Relaxed structures: CoCuAl6

One point defect at a time was put into CoCuAl6: Co vacancy; Cu-on-Co antisite. The perfect cell has 32 atoms. Its lattice was held, and the atoms relaxed.

CoCuAl6 (Pmmm), relaxed in r2SCAN:
{"group": "Pmmm", "cell": {"a": 2.757, "b": 5.448, "c": 7.542}, "sites": [["Al", "1c", 0, 0, 0.5], ["Al", "1g", 0, 0.5, 0.5], ["Al", "4v", 0.5, 0.2561, 0.2143], ["Co", "1e", 0, 0.5, 0], ["Cu", "1a", 0, 0, 0]]}

CoCuAl6 (Pmmm), relaxed in PBEsol:
{"group": "Pmmm", "cell": {"a": 2.762, "b": 5.462, "c": 7.552}, "sites": [["Al", "1c", 0, 0, 0.5], ["Al", "1g", 0, 0.5, 0.5], ["Al", "4v", 0.5, 0.256, 0.212], ["Co", "1e", 0, 0.5, 0], ["Cu", "1a", 0, 0, 0]]}

CoCuAl6 (Pmmm), relaxed in r2SCAN+rVV10:
{"group": "Pmmm", "cell": {"a": 2.753, "b": 5.441, "c": 7.527}, "sites": [["Al", "1c", 0, 0, 0.5], ["Al", "1g", 0, 0.5, 0.5], ["Al", "4v", 0.5, 0.256, 0.2143], ["Co", "1e", 0, 0.5, 0], ["Cu", "1a", 0, 0, 0]]}

A neutral Co vacancy in CoCuAl6 (Pmmm), 32-atom cell, relaxed in r2SCAN:
{"group": "Fmmm", "cell": {"a": 10.896, "b": 11.027, "c": 15.085}, "sites": [["Al", "8c", 0, 0.25, 0.25], ["Al", "8d", 0.25, 0, 0.25], ["Al", "8f", 0.25, 0.25, 0.25], ["Al", "8i", 0, 0, 0.2427], ["Al", "32p", 0.1213, 0.124, 0.3913], ["Al", "32p", 0.1218, 0.1254, 0.1033], ["Co", "4b", 0, 0, 0.5], ["Co", "8h", 0, 0.2452, 0.5], ["Cu", "8e", 0.25, 0.25, 0], ["Cu", "8g", 0.2441, 0, 0.5]]}

A neutral Co vacancy in CoCuAl6 (Pmmm), 32-atom cell, relaxed in PBEsol:
{"group": "Fmmm", "cell": {"a": 10.924, "b": 11.049, "c": 15.103}, "sites": [["Al", "8c", 0, 0.25, 0.25], ["Al", "8d", 0.25, 0, 0.25], ["Al", "8f", 0.25, 0.25, 0.25], ["Al", "8i", 0, 0, 0.2416], ["Al", "32p", 0.1213, 0.1246, 0.1014], ["Al", "32p", 0.1215, 0.1244, 0.392], ["Co", "4b", 0, 0, 0.5], ["Co", "8h", 0, 0.2442, 0.5], ["Cu", "8e", 0.25, 0.25, 0], ["Cu", "8g", 0.2431, 0, 0.5]]}

A neutral Co vacancy in CoCuAl6 (Pmmm), 32-atom cell, relaxed in r2SCAN+rVV10:
{"group": "Fmmm", "cell": {"a": 10.882, "b": 11.014, "c": 15.054}, "sites": [["Al", "8c", 0, 0.25, 0.25], ["Al", "8d", 0.25, 0, 0.25], ["Al", "8f", 0.25, 0.25, 0.25], ["Al", "8i", 0, 0, 0.2428], ["Al", "32p", 0.1214, 0.1241, 0.3913], ["Al", "32p", 0.1218, 0.1252, 0.1032], ["Co", "4b", 0, 0, 0.5], ["Co", "8h", 0, 0.245, 0.5], ["Cu", "8e", 0.25, 0.25, 0], ["Cu", "8g", 0.2439, 0, 0.5]]}

A neutral Cu-on-Co antisite in CoCuAl6 (Pmmm), 32-atom cell, relaxed in r2SCAN:
{"group": "Fmmm", "cell": {"a": 10.896, "b": 11.027, "c": 15.085}, "sites": [["Al", "8c", 0, 0.25, 0.25], ["Al", "8d", 0.25, 0, 0.25], ["Al", "8f", 0.25, 0.25, 0.25], ["Al", "8i", 0, 0, 0.2498], ["Al", "32p", 0.121, 0.1244, 0.3935], ["Al", "32p", 0.1243, 0.1273, 0.1102], ["Co", "4b", 0, 0, 0.5], ["Co", "8h", 0, 0.2469, 0], ["Cu", "4a", 0, 0, 0], ["Cu", "8e", 0.25, 0.25, 0], ["Cu", "8g", 0.2495, 0, 0.5]]}

A neutral Cu-on-Co antisite in CoCuAl6 (Pmmm), 32-atom cell, relaxed in PBEsol:
{"group": "Fmmm", "cell": {"a": 10.924, "b": 11.049, "c": 15.103}, "sites": [["Al", "8c", 0, 0.25, 0.25], ["Al", "8d", 0.25, 0, 0.25], ["Al", "8f", 0.25, 0.25, 0.25], ["Al", "8i", 0, 0, 0.2497], ["Al", "32p", 0.1209, 0.1244, 0.3945], ["Al", "32p", 0.1243, 0.1273, 0.1092], ["Co", "4b", 0, 0, 0.5], ["Co", "8h", 0, 0.2471, 0], ["Cu", "4a", 0, 0, 0], ["Cu", "8e", 0.25, 0.25, 0], ["Cu", "8g", 0.2496, 0, 0.5]]}

A neutral Cu-on-Co antisite in CoCuAl6 (Pmmm), 32-atom cell, relaxed in r2SCAN+rVV10:
{"group": "Fmmm", "cell": {"a": 10.882, "b": 11.014, "c": 15.054}, "sites": [["Al", "8c", 0, 0.25, 0.25], ["Al", "8d", 0.25, 0, 0.25], ["Al", "8f", 0.25, 0.25, 0.25], ["Al", "8i", 0, 0, 0.2497], ["Al", "32p", 0.121, 0.1244, 0.3934], ["Al", "32p", 0.1243, 0.1272, 0.1101], ["Co", "4b", 0, 0, 0.5], ["Co", "8h", 0, 0.2471, 0], ["Cu", "4a", 0, 0, 0], ["Cu", "8e", 0.25, 0.25, 0], ["Cu", "8g", 0.2494, 0, 0.5]]}
